Relaxed structures: MnCoGe

Superlattices of MnCoGe and MnCoSi were built with (0001) interfaces. Each has n planes of Ge and then n of Si, and n was varied. Indices refer to the conventional cell of the ordered crystal (P63/mmc). Each stands free: its atoms and lattice relaxed, so the two kinds of layer share one in-plane lattice. The two pure crystals are given unstrained, in the same structure.

Mn2Co2SiGe (P-6m2), 1 + 1 superlattice, spin-polarized, relaxed in PBEsol (VASP):
{"group": "P-6m2", "cell": {"a": 3.971, "c": 4.966}, "sites": [["Co", "1c", "1/3", "2/3", 0], ["Co", "1f", "2/3", "1/3", 0.5], ["Ge", "1d", "1/3", "2/3", 0.5], ["Mn", "2g", 0, 0, 0.2454], ["Si", "1e", "2/3", "1/3", 0]]}

Mn2Co2SiGe (P-6m2), 1 + 1 superlattice, spin-polarized, relaxed in LDA (our DFT code):
{"group": "P-6m2", "cell": {"a": 3.928, "c": 4.898}, "sites": [["Co", "1c", "1/3", "2/3", 0], ["Co", "1f", "2/3", "1/3", 0.5], ["Ge", "1d", "1/3", "2/3", 0.5], ["Mn", "2g", 0, 0, 0.2453], ["Si", "1e", "2/3", "1/3", 0]]}

Mn2Co2SiGe (P-6m2), 1 + 1 superlattice, spin-polarized, relaxed in r2SCAN (our DFT code) (doubtful):
{"group": "P-6m2", "cell": {"a": 4.01, "c": 5.277}, "sites": [["Co", "1c", "1/3", "2/3", 0], ["Co", "1f", "2/3", "1/3", 0.5], ["Ge", "1d", "1/3", "2/3", 0.5], ["Mn", "2g", 0, 0, 0.2466], ["Si", "1e", "2/3", "1/3", 0]]}

Mn2Co2SiGe (P-3m1), 2 + 2 superlattice, spin-polarized, relaxed in LDA (our DFT code):
{"group": "P-3m1", "cell": {"a": 3.926, "c": 9.801}, "sites": [["Co", "2d", "1/3", "2/3", 0.3683], ["Co", "2d", "1/3", "2/3", 0.8824], ["Ge", "2d", "1/3", "2/3", 0.6255], ["Mn", "1a", 0, 0, 0], ["Mn", "1b", 0, 0, 0.5], ["Mn", "2c", 0, 0, 0.2458], ["Si", "2d", "1/3", "2/3", 0.1253]]}

Mn2Co2SiGe (P-3m1), 2 + 2 superlattice, spin-polarized, relaxed in r2SCAN (our DFT code) (doubtful):
{"group": "P-3m1", "cell": {"a": 4.008, "c": 10.585}, "sites": [["Co", "2d", "1/3", "2/3", 0.3651], ["Co", "2d", "1/3", "2/3", 0.8834], ["Ge", "2d", "1/3", "2/3", 0.6242], ["Mn", "1a", 0, 0, 0], ["Mn", "1b", 0, 0, 0.5], ["Mn", "2c", 0, 0, 0.2459], ["Si", "2d", "1/3", "2/3", 0.1252]]}

MnCoSi (P63/mmc), spin-polarized, relaxed in PBEsol (VASP):
{"group": "P6_3/mmc", "cell": {"a": 3.92, "c": 4.909}, "sites": [["Co", "2c", "1/3", "2/3", 0.25], ["Mn", "2a", 0, 0, 0], ["Si", "2d", "1/3", "2/3", 0.75]]}

MnCoSi (P63/mmc), spin-polarized, relaxed in LDA (our DFT code):
{"group": "P6_3/mmc", "cell": {"a": 3.881, "c": 4.847}, "sites": [["Co", "2c", "1/3", "2/3", 0.25], ["Mn", "2a", 0, 0, 0], ["Si", "2d", "1/3", "2/3", 0.75]]}

MnCoSi (P63/mmc), spin-polarized, relaxed in r2SCAN (our DFT code) (doubtful):
{"group": "P6_3/mmc", "cell": {"a": 3.949, "c": 5.227}, "sites": [["Co", "2c", "1/3", "2/3", 0.25], ["Mn", "2a", 0, 0, 0], ["Si", "2d", "1/3", "2/3", 0.75]]}
